Relaxed structures: GeSe

Biaxial strain was applied to a sheet of GeSe in its plane. Positive strain is tensile. Only the atoms relaxed in the strained cells.

A sheet of GeSe, relaxed in PBE (GPAW):
2
Lattice="3.6612 0 0 -1.8306 3.1707 0 0 0 14.3752" pbc="T T F"
Se 0 2.114 6.463
Ge 1.831 1.057 7.912

A sheet of GeSe, relaxed in LDA (Quantum ESPRESSO):
2
Lattice="3.5461 0 0 -1.7731 3.071 0 0 0 14.3752" pbc="T T F"
Se 0 2.047 6.466
Ge 1.773 1.024 7.909

A sheet of GeSe, relaxed in r2SCAN (GPAW):
2
Lattice="3.6218 0 0 -1.8109 3.1366 0 0 0 14.3752" pbc="T T F"
Se 0 2.091 6.472
Ge 1.811 1.046 7.903

A sheet of GeSe, relaxed in PBE+D3 (CP2K):
2
Lattice="3.676 0 0 -1.838 3.1835 0 0 0 14.3752" pbc="T T F"
Se 0 2.122 6.462
Ge 1.838 1.061 7.913

A sheet of GeSe, -1% biaxial strain in its plane, relaxed in PBE (GPAW):
2
Lattice="3.6246 0 0 -1.8123 3.139 0 0 0 14.3752" pbc="T T F"
Se 0 2.093 6.457
Ge 1.812 1.046 7.918

A sheet of GeSe, -1% biaxial strain in its plane, relaxed in LDA (Quantum ESPRESSO):
2
Lattice="3.5112 0 0 -1.7556 3.0408 0 0 0 14.3752" pbc="T T F"
Se 0 2.027 6.46
Ge 1.756 1.014 7.915

A sheet of GeSe, -1% biaxial strain in its plane, relaxed in r2SCAN (GPAW):
2
Lattice="3.5861 0 0 -1.7931 3.1057 0 0 0 14.3752" pbc="T T F"
Se 0 2.07 6.467
Ge 1.793 1.035 7.908

A sheet of GeSe, -1% biaxial strain in its plane, relaxed in PBE+D3 (CP2K):
2
Lattice="3.6392 0 0 -1.8196 3.1516 0 0 0 14.3752" pbc="T T F"
Se 0 2.101 6.456
Ge 1.82 1.051 7.919

A sheet of GeSe, -0.5% biaxial strain in its plane, relaxed in PBE (GPAW):
2
Lattice="3.6429 0 0 -1.8214 3.1548 0 0 0 14.3752" pbc="T T F"
Se 0 2.103 6.46
Ge 1.821 1.052 7.915

A sheet of GeSe, -0.5% biaxial strain in its plane, relaxed in LDA (Quantum ESPRESSO):
2
Lattice="3.5289 0 0 -1.7644 3.0561 0 0 0 14.3752" pbc="T T F"
Se 0 2.037 6.463
Ge 1.764 1.019 7.912

A sheet of GeSe, -0.5% biaxial strain in its plane, relaxed in r2SCAN (GPAW):
2
Lattice="3.6042 0 0 -1.8021 3.1214 0 0 0 14.3752" pbc="T T F"
Se 0 2.081 6.47
Ge 1.802 1.04 7.905

A sheet of GeSe, -0.5% biaxial strain in its plane, relaxed in PBE+D3 (CP2K):
2
Lattice="3.6576 0 0 -1.8288 3.1676 0 0 0 14.3752" pbc="T T F"
Se 0 2.112 6.459
Ge 1.829 1.056 7.916

A sheet of GeSe, +0.5% biaxial strain in its plane, relaxed in PBE (GPAW):
2
Lattice="3.6795 0 0 -1.8397 3.1865 0 0 0 14.3752" pbc="T T F"
Se 0 2.124 6.466
Ge 1.84 1.062 7.909

A sheet of GeSe, +0.5% biaxial strain in its plane, relaxed in LDA (Quantum ESPRESSO):
2
Lattice="3.5644 0 0 -1.7822 3.0868 0 0 0 14.3752" pbc="T T F"
Se 0 2.058 6.469
Ge 1.782 1.029 7.906

A sheet of GeSe, +0.5% biaxial strain in its plane, relaxed in r2SCAN (GPAW):
2
Lattice="3.6405 0 0 -1.8202 3.1527 0 0 0 14.3752" pbc="T T F"
Se 0 2.102 6.475
Ge 1.82 1.051 7.9

A sheet of GeSe, +0.5% biaxial strain in its plane, relaxed in PBE+D3 (CP2K):
2
Lattice="3.6943 0 0 -1.8472 3.1994 0 0 0 14.3752" pbc="T T F"
Se 0 2.133 6.465
Ge 1.847 1.066 7.91

A sheet of GeSe, +1% biaxial strain in its plane, relaxed in PBE (GPAW):
2
Lattice="3.6978 0 0 -1.8489 3.2024 0 0 0 14.3752" pbc="T T F"
Se 0 2.135 6.469
Ge 1.849 1.067 7.906

A sheet of GeSe, +1% biaxial strain in its plane, relaxed in LDA (Quantum ESPRESSO):
2
Lattice="3.5821 0 0 -1.791 3.1022 0 0 0 14.3752" pbc="T T F"
Se 0 2.068 6.472
Ge 1.791 1.034 7.904

A sheet of GeSe, +1% biaxial strain in its plane, relaxed in r2SCAN (GPAW):
2
Lattice="3.6586 0 0 -1.8293 3.1684 0 0 0 14.3752" pbc="T T F"
Se 0 2.112 6.478
Ge 1.829 1.056 7.897

A sheet of GeSe, +1% biaxial strain in its plane, relaxed in PBE+D3 (CP2K):
2
Lattice="3.7127 0 0 -1.8564 3.2153 0 0 0 14.3752" pbc="T T F"
Se 0 2.144 6.468
Ge 1.856 1.072 7.907
